Relaxed structures: InAl3As2Sb2

In InAl3As2Sb2, one Sb atom in 8 was replaced by P or Te. All runs used one cell of 32 atoms, in which the atoms and the lattice relaxed.

InAl3As2Sb2 (P-4m2), relaxed in r2SCAN:
{"group": "P-4m2", "cell": {"a": 4.268, "c": 12.054}, "sites": [["Al", "1d", 0, 0, 0.5], ["Al", "2f", 0.5, 0.5, 0.2392], ["As", "2g", 0, 0.5, 0.8702], ["In", "1a", 0, 0, 0], ["Sb", "2g", 0, 0.5, 0.3695]]}

P substituting for Sb in InAl3As2Sb2 (P-4m2), 1 in 8, relaxed in r2SCAN:
32
Lattice="0 8.4731 0 -8.4711 0 0 4.2356 4.2366 11.9575" pbc="T T T"
In -4.236 0.042 0.072
In -4.236 4.194 0.072
As -6.394 4.2 1.598
As -2.077 4.2 1.598
As -6.394 8.509 1.598
As -2.077 8.509 1.598
Al -6.374 6.355 2.858
Al -2.097 6.355 2.858
Al -6.494 2.118 2.987
Al -1.977 2.118 2.987
Sb -4.236 2.118 4.413
P 0 2.118 4.402
Sb -4.236 6.355 4.415
Sb 0 6.355 4.441
Al 0 4.074 5.84
Al 0 8.636 5.84
Al -4.236 4.227 5.987
Al -4.236 8.483 5.987
Sb -2.074 4.199 7.495
Sb 2.074 4.199 7.495
Sb -2.074 8.511 7.495
Sb 2.074 8.511 7.495
Al -2.076 6.355 9.031
Al 2.076 6.355 9.031
Al -2.099 10.591 9.122
Al 2.099 10.591 9.122
As -4.236 6.355 10.315
As 0 6.355 10.408
As -4.236 10.591 10.404
As 0 10.591 10.492
In -4.236 4.26 11.932
In -4.236 8.45 11.932

P substituting for Sb in InAl3As2Sb2 (P-4m2), 1 in 8, relaxed in PBEsol:
32
Lattice="0 8.4553 0 -8.4534 0 0 4.2267 4.2277 11.9095" pbc="T T T"
In -4.227 0.044 0.076
In -4.227 4.183 0.076
As -6.383 4.19 1.589
As -2.071 4.19 1.589
As -6.383 8.493 1.589
As -2.071 8.493 1.589
Al -6.362 6.341 2.845
Al -2.091 6.341 2.845
Al -6.482 2.114 2.975
Al -1.971 2.114 2.975
Sb -4.227 2.114 4.391
P 0 2.114 4.381
Sb -4.227 6.341 4.396
Sb 0 6.341 4.427
Al 0 4.062 5.813
Al 0 8.621 5.813
Al -4.227 4.218 5.964
Al -4.227 8.465 5.964
Sb -2.066 4.188 7.465
Sb 2.066 4.188 7.465
Sb -2.066 8.495 7.465
Sb 2.066 8.495 7.465
Al -2.069 6.342 8.993
Al 2.069 6.342 8.993
Al -2.092 10.569 9.091
Al 2.092 10.569 9.091
As -4.227 6.341 10.27
As 0 6.341 10.371
As -4.227 10.569 10.365
As 0 10.569 10.462
In -4.227 4.253 11.881
In -4.227 8.43 11.881

Te substituting for Sb in InAl3As2Sb2 (P-4m2), 1 in 8, relaxed in r2SCAN:
32
Lattice="0 8.5877 0 -8.5315 0 0 4.2657 4.2938 12.0626" pbc="T T T"
In -4.266 0.013 0.002
In -4.266 4.281 0.002
As -6.411 4.295 1.571
As -2.12 4.295 1.571
As -6.411 8.586 1.571
As -2.12 8.586 1.571
Al -6.328 2.147 2.814
Al -2.204 2.147 2.814
Al -6.383 6.441 2.869
Al -2.148 6.441 2.869
Sb 0 6.441 4.431
Sb -4.266 2.147 4.487
Te 0 2.147 4.461
Sb -4.266 6.441 4.461
Al -4.266 4.308 6.031
Al -4.266 8.573 6.031
Al 0 4.366 6.079
Al 0 8.516 6.079
Sb -2.141 4.283 7.615
Sb 2.141 4.283 7.615
Sb -2.141 8.598 7.615
Sb 2.141 8.598 7.615
Al -2.122 6.441 9.177
Al 2.122 6.441 9.177
Al -2.124 10.735 9.198
Al 2.124 10.735 9.198
As -4.266 6.441 10.478
As 0 6.441 10.496
As -4.266 10.735 10.501
As 0 10.735 10.522
In -4.266 4.304 12.039
In -4.266 8.577 12.039

Te substituting for Sb in InAl3As2Sb2 (P-4m2), 1 in 8, relaxed in PBEsol:
32
Lattice="0 8.55 0 -8.5302 0 0 4.2651 4.275 12.0204" pbc="T T T"
In -4.265 0.017 0.006
In -4.265 4.258 0.006
As -6.412 4.276 1.558
As -2.118 4.276 1.558
As -6.412 8.549 1.558
As -2.118 8.549 1.558
Al -6.325 2.138 2.809
Al -2.205 2.138 2.809
Al -6.384 6.413 2.858
Al -2.146 6.413 2.858
Te 0 2.138 4.439
Sb -4.265 6.413 4.438
Sb 0 6.413 4.409
Sb -4.265 2.138 4.474
Al -4.265 4.291 6.014
Al -4.265 8.534 6.014
Al 0 4.345 6.06
Al 0 8.48 6.06
Sb -2.141 4.261 7.589
Sb 2.141 4.261 7.589
Sb -2.141 8.564 7.589
Sb 2.141 8.564 7.589
Al -2.119 6.413 9.145
Al 2.119 6.413 9.145
Al -2.123 10.688 9.176
Al 2.123 10.688 9.176
As -4.265 6.413 10.434
As 0 6.413 10.459
As -4.265 10.688 10.465
As 0 10.688 10.492
In -4.265 4.287 11.995
In -4.265 8.538 11.995
